Relaxed structures: FeSb2Se4

In FeSb2Se4, one Se atom in 16 (site 2 of 4) was replaced by P, As or Br. All runs used one cell of 28 atoms, in which the atoms and the lattice relaxed.

FeSb2Se4 (P-1), spin-polarized, not the ground state, relaxed in PBEsol:
{"group": "P-1", "cell": {"a": 3.866, "b": 6.579, "c": 13.576, "alpha": 86.46, "beta": 81.81, "gamma": 72.92}, "sites": [["Fe", "1a", 0, 0, 0], ["Fe", "1h", 0.5, 0.5, 0.5], ["Sb", "2i", 0.1548, 0.0596, 0.631], ["Sb", "2i", 0.2063, 0.4451, 0.1429], ["Se", "2i", 0.1484, 0.256, 0.4472], ["Se", "2i", 0.1495, 0.8649, 0.8361], ["Se", "2i", 0.389, 0.2597, 0.9627], ["Se", "2i", 0.4879, 0.3479, 0.6766]]}

P substituting for Se (site 2 of 4) in FeSb2Se4 (P-1), 1 in 16, spin-polarized, not the ground state, relaxed in PBEsol (doubtful):
28
Lattice="-6.278 1.9487 -0.0822 -0.0217 7.7227 0.0243 -0.4218 -1.9757 -13.0074" pbc="T T T"
Fe -0.536 5.759 -12.889
Se -2.032 0.097 -12.544
Se -1.934 3.728 -12.528
Sb -3.965 1.783 -11.048
Sb -4.086 5.818 -10.958
P -5.859 7.683 -10.97
Se -5.89 3.803 -10.896
Se -2.332 -0.036 -8.782
Se -2.347 3.837 -8.766
Sb -0.449 5.75 -8.387
Sb -0.545 1.901 -8.156
Se -4.754 5.772 -7.359
Se -4.729 1.926 -7.333
Fe -3.307 3.868 -6.557
Fe -3.306 7.671 -6.515
Se -1.905 5.754 -5.781
Se -1.902 1.919 -5.721
Sb -6.127 1.917 -4.938
Sb -6.151 5.809 -4.921
Se -4.307 3.861 -4.354
Se -4.313 7.713 -4.288
Se -0.935 0.031 -2.157
Se -0.892 3.893 -2.171
Sb -2.805 1.992 -1.988
Sb -2.917 5.834 -1.854
Se -4.788 3.934 -0.475
Se -4.702 7.625 -0.479
Fe -0.031 3.872 0.009

As substituting for Se (site 2 of 4) in FeSb2Se4 (P-1), 1 in 16, spin-polarized, not the ground state, relaxed in PBEsol:
28
Lattice="-6.2712 1.9388 -0.0153 -0.0162 7.702 0.0315 -0.2786 -1.9831 -13.4124" pbc="T T T"
Se -1.887 0.098 -12.945
Se -1.765 3.708 -12.944
Sb -3.801 1.812 -11.425
Sb -3.898 5.746 -11.366
Se -5.742 3.783 -11.212
As -5.755 7.653 -11.205
Se -2.347 -0.076 -9.056
Se -2.328 3.854 -9.031
Sb -0.439 5.752 -8.564
Sb -0.561 1.869 -8.424
Se -4.702 1.912 -7.44
Se -4.839 5.738 -7.425
Fe -3.227 3.962 -6.697
Fe -3.247 7.523 -6.66
Se -1.772 1.866 -5.979
Se -1.664 5.743 -5.936
Sb -5.952 1.912 -5.031
Sb -6.035 5.74 -4.922
Se -4.133 3.84 -4.369
Se -4.196 7.645 -4.323
Se -0.943 0.042 -2.264
Se -0.877 3.884 -2.191
Sb -2.795 2.005 -1.966
Sb -2.896 5.828 -1.85
Se -4.766 3.925 -0.435
Se -4.686 7.598 -0.447
Fe -0.018 3.862 -0.001
Fe -0.119 7.73 0.022

As substituting for Se (site 2 of 4) in FeSb2Se4 (P-1), 1 in 16, spin-polarized, not the ground state, relaxed in r2SCAN (doubtful):
28
Lattice="-6.5599 1.9657 -0.1327 -0.0027 7.8524 -0.0056 -0.5233 -1.9548 -14.2616" pbc="T T T"
Se -2.358 0.033 -13.779
Se -2.253 3.921 -13.768
Sb -4.589 1.929 -12.374
Sb -4.508 5.951 -12.35
Se -6.316 3.963 -11.957
As -6.38 7.834 -11.981
Se -2.468 -0.028 -9.603
Se -2.433 3.96 -9.596
Sb -0.625 5.915 -9.132
Sb -0.773 1.949 -8.854
Se -5.015 1.981 -7.955
Se -5.131 5.883 -7.963
Fe -3.425 4.112 -7.167
Fe -3.437 7.677 -7.159
Se -1.888 1.963 -6.447
Se -1.789 5.897 -6.395
Sb -6.187 1.968 -5.589
Sb -6.271 5.892 -5.513
Se -4.491 3.953 -4.806
Se -4.517 7.837 -4.8
Se -0.954 0.028 -2.468
Se -0.937 3.888 -2.472
Sb -2.8 1.943 -1.937
Sb -2.703 5.899 -1.905
Se -4.878 3.918 -0.612
Se -4.801 7.853 -0.588
Fe -0.063 3.931 -0.032
Fe -0.133 7.877 -0.007

Br substituting for Se (site 2 of 4) in FeSb2Se4 (P-1), 1 in 16, spin-polarized, not the ground state, relaxed in PBEsol (doubtful: the cells may differ in a second way, such as a distortion that only some of them made, so their differences needn't come from the stated change):
28
Lattice="-6.7709 2.0506 -0.0465 -0.0527 7.953 -1.2006 0.2839 0.0629 -12.9256" pbc="T T T"
Se -1.704 6.253 -12.71
Sb -3.634 8.17 -12.478
Se -1.553 2.304 -12.202
Sb -3.489 4.487 -11.763
Se -5.47 6.384 -11.529
Br -5.685 2.443 -10.918
Se -2.375 8.55 -9.711
Sb -0.307 6.75 -9.316
Se -2.357 4.749 -9.178
Sb -0.47 2.634 -8.515
Se -5.349 6.948 -7.856
Fe -3.265 8.186 -7.484
Se -5.272 2.964 -7.421
Fe -3.31 5.794 -7.248
Se -1.231 7.032 -6.809
Se -1.263 3.089 -6.058
Se -4.232 9.254 -5.567
Sb -6.286 7.203 -5.311
Se -4.167 5.421 -5.01
Sb -6.056 3.389 -4.94
Se -1.067 7.722 -3.334
Se -0.991 3.681 -2.719
Sb -2.818 5.805 -2.434
Se -4.863 7.815 -2.037
Sb -2.967 1.713 -1.882
Se -4.915 3.892 -1.438
Fe -6.749 5.309 -0.633
Fe -0.047 0.881 -0.194
